Relaxed structures: HRhS2

Sheets with different numbers of (010) layers were taken from layered HRhS2, stacked as in the bulk. Indices refer to the conventional cell of the ordered crystal (Pmn21). Each sheet stands free in vacuum, and its atoms and in-plane lattice relaxed.

HRhS2 (Pmn21), relaxed in rVV10 (our DFT code):
{"group": "Pmn2_1", "cell": {"a": 3.607, "b": 7.672, "c": 4.708}, "sites": [["H", "2a", 0, 0.5983, 0.7722], ["Rh", "2a", 0, 0.1389, 0.9963], ["S", "2a", 0, 0.0696, 0.4907], ["S", "2a", 0, 0.6515, 0.4962]]}

HRhS2 (Pmn21), relaxed in LDA (SIESTA):
{"group": "Pmn2_1", "cell": {"a": 3.525, "b": 7.378, "c": 4.578}, "sites": [["H", "2a", 0, 0.5885, 0.7835], ["Rh", "2a", 0, 0.1414, 0.9914], ["S", "2a", 0, 0.0698, 0.4865], ["S", "2a", 0, 0.6465, 0.494]]}

A sheet of HRhS2 (Pmn21), 1 layer, relaxed in HSE06+D3 (VASP):
8
Lattice="3.5117 0 0 0 4.5842 0 0 0 19.1635" pbc="T T F"
H 1.756 1.236 6.525
S 1.756 4.543 6.938
Rh 0 4.58 8.533
S 0 2.273 9.067
S 1.756 4.565 10.096
Rh 1.756 2.287 10.63
S 0 2.25 12.226
H 0 3.528 12.638

A sheet of HRhS2 (Pmn21), 1 layer, relaxed in rVV10 (our DFT code):
8
Lattice="3.5911 0 0 0 4.6936 0 0 0 19.1635" pbc="T T F"
H 1.796 1.268 6.477
S 1.796 4.662 6.881
Rh 0 4.687 8.51
S 0 2.316 9.052
S 1.796 4.663 10.112
Rh 1.796 2.34 10.653
S 0 2.315 12.282
H 0 3.614 12.687

A sheet of HRhS2 (Pmn21), 1 layer, relaxed in r2SCAN+D3(BJ) (our DFT code):
8
Lattice="3.5263 0 0 0 4.6163 0 0 0 19.1635" pbc="T T F"
H 1.763 1.259 6.533
S 1.763 4.584 6.925
Rh 0 4.604 8.532
S 0 2.273 9.054
S 1.763 4.581 10.109
Rh 1.763 2.295 10.632
S 0 2.276 12.238
H 0 3.567 12.631

A sheet of HRhS2 (Pmn21), 1 layer, relaxed in LDA (SIESTA):
8
Lattice="3.5088 0 0 0 4.5622 0 0 0 19.1635" pbc="T T F"
H 1.754 1.322 6.619
S 1.754 4.535 6.948
Rh 0 4.51 8.534
S 0 2.204 9.069
S 1.754 4.485 10.095
Rh 1.754 2.229 10.63
S 0 2.254 12.216
H 0 3.603 12.545

A sheet of HRhS2 (Pmn21), 2 layers, relaxed in HSE06+D3 (VASP):
16
Lattice="3.5175 0 0 0 4.5868 0 0 0 26.8361" pbc="T T F"
H 1.759 1.235 6.438
S 1.759 4.544 6.85
Rh 0 4.581 8.443
S 0 2.273 8.974
S 1.759 4.567 10.005
Rh 1.759 2.288 10.535
S 0 2.259 12.116
H 0 3.529 12.549
H 1.759 1.236 14.287
S 1.759 4.553 14.72
Rh 0 4.581 16.301
S 0 2.273 16.831
S 1.759 4.567 17.862
Rh 1.759 2.288 18.393
S 0 2.251 19.986
H 0 3.529 20.398

A sheet of HRhS2 (Pmn21), 2 layers, relaxed in rVV10 (our DFT code):
16
Lattice="3.5985 0 0 0 4.7003 0 0 0 26.8361" pbc="T T F"
H 1.799 1.262 6.463
S 1.799 4.663 6.868
Rh 0 4.688 8.494
S 0 2.313 9.031
S 1.799 4.665 10.094
Rh 1.799 2.339 10.631
S 0 2.337 12.244
H 0 3.636 12.655
H 1.799 1.285 14.181
S 1.799 4.687 14.592
Rh 0 4.69 16.205
S 0 2.314 16.742
S 1.799 4.663 17.806
Rh 1.799 2.338 18.342
S 0 2.313 19.968
H 0 3.612 20.373

A sheet of HRhS2 (Pmn21), 2 layers, relaxed in r2SCAN+D3(BJ) (our DFT code):
16
Lattice="3.5323 0 0 0 4.6202 0 0 0 26.8361" pbc="T T F"
H 1.766 1.252 6.534
S 1.766 4.581 6.928
Rh 0 4.601 8.531
S 0 2.268 9.049
S 1.766 4.579 10.108
Rh 1.766 2.293 10.627
S 0 2.298 12.215
H 0 3.589 12.607
H 1.766 1.279 14.229
S 1.766 4.608 14.621
Rh 0 4.603 16.209
S 0 2.269 16.728
S 1.766 4.578 17.787
Rh 1.766 2.291 18.305
S 0 2.271 19.908
H 0 3.562 20.302

A sheet of HRhS2 (Pmn21), 2 layers, relaxed in LDA (SIESTA):
16
Lattice="3.5169 0 0 0 4.5699 0 0 0 26.8361" pbc="T T F"
H 1.758 1.329 6.757
S 1.758 4.55 7.088
Rh 0 4.526 8.671
S 0 2.216 9.202
S 1.758 4.499 10.229
Rh 1.758 2.237 10.762
S 0 2.25 12.331
H 0 3.577 12.754
H 1.758 1.292 14.082
S 1.758 4.535 14.505
Rh 0 4.522 16.074
S 0 2.214 16.607
S 1.758 4.501 17.634
Rh 1.758 2.241 18.165
S 0 2.265 19.748
H 0 3.614 20.079

A sheet of HRhS2 (Pmn21), 3 layers, relaxed in HSE06+D3 (VASP):
24
Lattice="3.5188 0 0 0 4.5884 0 0 0 34.5087" pbc="T T F"
H 1.759 1.236 6.36
S 1.759 4.546 6.771
Rh 0 4.582 8.364
S 0 2.273 8.894
S 1.759 4.568 9.926
Rh 1.759 2.288 10.456
S 0 2.261 12.036
H 0 3.531 12.467
H 1.759 1.236 14.199
S 1.759 4.554 14.63
Rh 0 4.581 16.21
S 0 2.272 16.737
S 1.759 4.566 17.772
Rh 1.759 2.287 18.299
S 0 2.26 19.879
H 0 3.531 20.309
H 1.759 1.237 22.041
S 1.759 4.555 22.473
Rh 0 4.582 24.053
S 0 2.273 24.583
S 1.759 4.567 25.615
Rh 1.759 2.288 26.145
S 0 2.252 27.737
H 0 3.53 28.149

A sheet of HRhS2 (Pmn21), 3 layers, relaxed in rVV10 (our DFT code):
24
Lattice="3.6012 0 0 0 4.7028 0 0 0 34.5087" pbc="T T F"
H 1.801 1.259 6.458
S 1.801 4.662 6.863
Rh 0 4.688 8.488
S 0 2.311 9.024
S 1.801 4.664 10.087
Rh 1.801 2.338 10.624
S 0 2.337 12.235
H 0 3.636 12.645
H 1.801 1.285 14.166
S 1.801 4.689 14.576
Rh 0 4.691 16.187
S 0 2.315 16.72
S 1.801 4.666 17.789
Rh 1.801 2.34 18.321
S 0 2.338 19.932
H 0 3.637 20.343
H 1.801 1.284 21.864
S 1.801 4.688 22.274
Rh 0 4.689 23.885
S 0 2.313 24.421
S 1.801 4.663 25.485
Rh 1.801 2.336 26.021
S 0 2.311 27.646
H 0 3.61 28.051

A sheet of HRhS2 (Pmn21), 3 layers, relaxed in r2SCAN+D3(BJ) (our DFT code):
24
Lattice="3.5351 0 0 0 4.6205 0 0 0 34.5087" pbc="T T F"
H 1.768 1.248 6.534
S 1.768 4.578 6.928
Rh 0 4.598 8.53
S 0 2.265 9.049
S 1.768 4.576 10.106
Rh 1.768 2.29 10.625
S 0 2.296 12.212
H 0 3.587 12.604
H 1.768 1.277 14.228
S 1.768 4.607 14.621
Rh 0 4.603 16.208
S 0 2.268 16.724
S 1.768 4.578 17.785
Rh 1.768 2.292 18.301
S 0 2.297 19.888
H 0 3.587 20.281
H 1.768 1.277 21.905
S 1.768 4.607 22.296
Rh 0 4.601 23.884
S 0 2.266 24.403
S 1.768 4.575 25.46
Rh 1.768 2.288 25.978
S 0 2.268 27.581
H 0 3.558 27.975

A sheet of HRhS2 (Pmn21), 3 layers, relaxed in LDA (SIESTA):
24
Lattice="3.5193 0 0 0 4.5723 0 0 0 34.5087" pbc="T T F"
H 1.76 1.324 6.893
S 1.76 4.548 7.228
Rh 0 4.526 8.809
S 0 2.216 9.34
S 1.76 4.501 10.367
Rh 1.76 2.238 10.899
S 0 2.254 12.467
H 0 3.582 12.889
H 1.76 1.299 14.215
S 1.76 4.546 14.641
Rh 0 4.534 16.209
S 0 2.226 16.739
S 1.76 4.513 17.77
Rh 1.76 2.248 18.3
S 0 2.26 19.868
H 0 3.586 20.293
H 1.76 1.296 21.62
S 1.76 4.54 22.041
Rh 0 4.524 23.609
S 0 2.215 24.142
S 1.76 4.502 25.169
Rh 1.76 2.24 25.699
S 0 2.262 27.281
H 0 3.61 27.615
